Relaxed structures: WCo7

In WCo7, every Co atom was replaced by Cu, Mo or Pt. Each began in the structure of WCo7, and the atoms and the lattice relaxed within its symmetry.

WCo7 (Fm-3m), spin-polarized, relaxed in rVV10 (our DFT code):
{"group": "Fm-3m", "cell": {"a": 7.177}, "sites": [["Co", "4b", 0, 0, 0.5], ["Co", "24d", 0, 0.25, 0.25], ["W", "4a", 0, 0, 0]]}

WCo7 (Fm-3m), spin-polarized, relaxed in BEEF-vdW (VASP):
{"group": "Fm-3m", "cell": {"a": 7.163}, "sites": [["Co", "4b", 0, 0, 0.5], ["Co", "24d", 0, 0.25, 0.25], ["W", "4a", 0, 0, 0]]}

WCo7 (Fm-3m), spin-polarized, relaxed in HSE06 (our DFT code) (doubtful):
{"group": "Fm-3m", "cell": {"a": 7.335}, "sites": [["Co", "4b", 0, 0, 0.5], ["Co", "24d", 0, 0.25, 0.25], ["W", "4a", 0, 0, 0]]}

WCo7 (Fm-3m), spin-polarized, relaxed in HSE12s (our DFT code) (doubtful):
{"group": "Fm-3m", "cell": {"a": 7.569}, "sites": [["Co", "4b", 0, 0, 0.5], ["Co", "24d", 0, 0.25, 0.25], ["W", "4a", 0, 0, 0]]}

WCu7 (Fm-3m), relaxed in PBEsol (VASP):
{"group": "Fm-3m", "cell": {"a": 7.293}, "sites": [["Cu", "4b", 0, 0, 0.5], ["Cu", "24d", 0, 0.25, 0.25], ["W", "4a", 0, 0, 0]]}

WCu7 (Fm-3m), relaxed in rVV10 (our DFT code):
{"group": "Fm-3m", "cell": {"a": 7.442}, "sites": [["Cu", "4b", 0, 0, 0.5], ["Cu", "24d", 0, 0.25, 0.25], ["W", "4a", 0, 0, 0]]}

WCu7 (Fm-3m), relaxed in BEEF-vdW (VASP):
{"group": "Fm-3m", "cell": {"a": 7.461}, "sites": [["Cu", "4b", 0, 0, 0.5], ["Cu", "24d", 0, 0.25, 0.25], ["W", "4a", 0, 0, 0]]}

WCu7 (Fm-3m), relaxed in HSE06 (our DFT code):
{"group": "Fm-3m", "cell": {"a": 7.392}, "sites": [["Cu", "4b", 0, 0, 0.5], ["Cu", "24d", 0, 0.25, 0.25], ["W", "4a", 0, 0, 0]]}

WCu7 (Fm-3m), relaxed in HSE12s (our DFT code):
{"group": "Fm-3m", "cell": {"a": 7.419}, "sites": [["Cu", "4b", 0, 0, 0.5], ["Cu", "24d", 0, 0.25, 0.25], ["W", "4a", 0, 0, 0]]}

WMo7 (Fm-3m), unstable to distortion according to a learned potential, relaxed in rVV10 (our DFT code):
{"group": "Fm-3m", "cell": {"a": 8.072}, "sites": [["Mo", "4b", 0, 0, 0.5], ["Mo", "24d", 0, 0.25, 0.25], ["W", "4a", 0, 0, 0]]}

WMo7 (Fm-3m), unstable to distortion according to a learned potential, relaxed in BEEF-vdW (VASP):
{"group": "Fm-3m", "cell": {"a": 8.032}, "sites": [["Mo", "4b", 0, 0, 0.5], ["Mo", "24d", 0, 0.25, 0.25], ["W", "4a", 0, 0, 0]]}

WMo7 (Fm-3m), unstable to distortion according to a learned potential, relaxed in r2SCAN (our DFT code):
{"group": "Fm-3m", "cell": {"a": 7.982}, "sites": [["Mo", "4b", 0, 0, 0.5], ["Mo", "24d", 0, 0.25, 0.25], ["W", "4a", 0, 0, 0]]}

WMo7 (Fm-3m), unstable to distortion according to a learned potential, relaxed in HSE06 (our DFT code):
{"group": "Fm-3m", "cell": {"a": 7.944}, "sites": [["Mo", "4b", 0, 0, 0.5], ["Mo", "24d", 0, 0.25, 0.25], ["W", "4a", 0, 0, 0]]}

WMo7 (Fm-3m), unstable to distortion according to a learned potential, relaxed in HSE12s (our DFT code):
{"group": "Fm-3m", "cell": {"a": 7.932}, "sites": [["Mo", "4b", 0, 0, 0.5], ["Mo", "24d", 0, 0.25, 0.25], ["W", "4a", 0, 0, 0]]}

WPt7 (Fm-3m), relaxed in PBEsol (VASP):
{"group": "Fm-3m", "cell": {"a": 7.839}, "sites": [["Pt", "4b", 0, 0, 0.5], ["Pt", "24d", 0, 0.25, 0.25], ["W", "4a", 0, 0, 0]]}

WPt7 (Fm-3m), relaxed in rVV10 (our DFT code):
{"group": "Fm-3m", "cell": {"a": 8.017}, "sites": [["Pt", "4b", 0, 0, 0.5], ["Pt", "24d", 0, 0.25, 0.25], ["W", "4a", 0, 0, 0]]}

WPt7 (Fm-3m), relaxed in BEEF-vdW (VASP):
{"group": "Fm-3m", "cell": {"a": 7.976}, "sites": [["Pt", "4b", 0, 0, 0.5], ["Pt", "24d", 0, 0.25, 0.25], ["W", "4a", 0, 0, 0]]}

WPt7 (Fm-3m), relaxed in HSE06 (our DFT code):
{"group": "Fm-3m", "cell": {"a": 7.856}, "sites": [["Pt", "4b", 0, 0, 0.5], ["Pt", "24d", 0, 0.25, 0.25], ["W", "4a", 0, 0, 0]]}

WPt7 (Fm-3m), relaxed in HSE12s (our DFT code):
{"group": "Fm-3m", "cell": {"a": 7.841}, "sites": [["Pt", "4b", 0, 0, 0.5], ["Pt", "24d", 0, 0.25, 0.25], ["W", "4a", 0, 0, 0]]}

WCu7 (Fm-3m), held on the lattice of WCo7, spin-polarized, relaxed in PBEsol (VASP):
{"group": "Fm-3m", "cell": {"a": 7.034}, "sites": [["Cu", "4b", 0, 0, 0.5], ["Cu", "24d", 0, 0.25, 0.25], ["W", "4a", 0, 0, 0]]}

WCu7 (Fm-3m), held on the lattice of WCo7, spin-polarized, relaxed in rVV10 (our DFT code):
{"group": "Fm-3m", "cell": {"a": 7.177}, "sites": [["Cu", "4b", 0, 0, 0.5], ["Cu", "24d", 0, 0.25, 0.25], ["W", "4a", 0, 0, 0]]}

WCu7 (Fm-3m), held on the lattice of WCo7, spin-polarized, relaxed in BEEF-vdW (VASP) (doubtful):
{"group": "Fm-3m", "cell": {"a": 7.162}, "sites": [["Cu", "4b", 0, 0, 0.5], ["Cu", "24d", 0, 0.25, 0.25], ["W", "4a", 0, 0, 0]]}

WCu7 (Fm-3m), held on the lattice of WCo7, spin-polarized, relaxed in r2SCAN (our DFT code) (doubtful):
{"group": "Fm-3m", "cell": {"a": 7.09}, "sites": [["Cu", "4b", 0, 0, 0.5], ["Cu", "24d", 0, 0.25, 0.25], ["W", "4a", 0, 0, 0]]}

WCu7 (Fm-3m), held on the lattice of WCo7, spin-polarized, relaxed in HSE06 (our DFT code) (doubtful):
{"group": "Fm-3m", "cell": {"a": 7.335}, "sites": [["Cu", "4b", 0, 0, 0.5], ["Cu", "24d", 0, 0.25, 0.25], ["W", "4a", 0, 0, 0]]}

WCu7 (Fm-3m), held on the lattice of WCo7, spin-polarized, relaxed in HSE12s (our DFT code) (doubtful):
{"group": "Fm-3m", "cell": {"a": 7.569}, "sites": [["Cu", "4b", 0, 0, 0.5], ["Cu", "24d", 0, 0.25, 0.25], ["W", "4a", 0, 0, 0]]}
